Relaxed structures: Ti3Nb3C4

Hydrostatic pressure was applied to Ti3Nb3C4. The atoms and the lattice relaxed at each pressure.

Ti3Nb3C4 (P-3m1), unstable to distortion according to a learned potential, relaxed in PBEsol (Quantum ESPRESSO):
{"group": "P-3m1", "cell": {"a": 3.076, "c": 15.268}, "sites": [["C", "2d", "1/3", "2/3", 0.0837], ["C", "2d", "1/3", "2/3", 0.4125], ["Nb", "1b", 0, 0, 0.5], ["Nb", "2d", "1/3", "2/3", 0.6651], ["Ti", "1a", 0, 0, 0], ["Ti", "2d", "1/3", "2/3", 0.8476]]}

Ti3Nb3C4 (P-3m1), at 2.5 GPa, relaxed in r2SCAN (VASP):
{"group": "P-3m1", "cell": {"a": 3.09, "c": 15.311}, "sites": [["C", "2d", "1/3", "2/3", 0.0843], ["C", "2d", "1/3", "2/3", 0.4123], ["Nb", "1b", 0, 0, 0.5], ["Nb", "2d", "1/3", "2/3", 0.6653], ["Ti", "1a", 0, 0, 0], ["Ti", "2d", "1/3", "2/3", 0.8469]]}

Ti3Nb3C4 (P-3m1), at 2.5 GPa, relaxed in PBEsol (Quantum ESPRESSO):
{"group": "P-3m1", "cell": {"a": 3.063, "c": 15.191}, "sites": [["C", "2d", "1/3", "2/3", 0.0838], ["C", "2d", "1/3", "2/3", 0.4123], ["Nb", "1b", 0, 0, 0.5], ["Nb", "2d", "1/3", "2/3", 0.6659], ["Ti", "1a", 0, 0, 0], ["Ti", "2d", "1/3", "2/3", 0.847]]}

Ti3Nb3C4 (P-3m1), at 5 GPa, relaxed in r2SCAN (VASP):
{"group": "P-3m1", "cell": {"a": 3.078, "c": 15.239}, "sites": [["C", "2d", "1/3", "2/3", 0.0843], ["C", "2d", "1/3", "2/3", 0.4121], ["Nb", "1b", 0, 0, 0.5], ["Nb", "2d", "1/3", "2/3", 0.666], ["Ti", "1a", 0, 0, 0], ["Ti", "2d", "1/3", "2/3", 0.8465]]}

Ti3Nb3C4 (P-3m1), at 10 GPa, relaxed in r2SCAN (VASP):
{"group": "P-3m1", "cell": {"a": 3.055, "c": 15.111}, "sites": [["C", "2d", "1/3", "2/3", 0.0845], ["C", "2d", "1/3", "2/3", 0.4117], ["Nb", "1b", 0, 0, 0.5], ["Nb", "2d", "1/3", "2/3", 0.6672], ["Ti", "1a", 0, 0, 0], ["Ti", "2d", "1/3", "2/3", 0.8457]]}

Ti3Nb3C4 (P-3m1), at 10 GPa, relaxed in PBEsol (Quantum ESPRESSO):
{"group": "P-3m1", "cell": {"a": 3.03, "c": 14.992}, "sites": [["C", "2d", "1/3", "2/3", 0.0841], ["C", "2d", "1/3", "2/3", 0.4116], ["Nb", "1b", 0, 0, 0.5], ["Nb", "2d", "1/3", "2/3", 0.6677], ["Ti", "1a", 0, 0, 0], ["Ti", "2d", "1/3", "2/3", 0.8457]]}
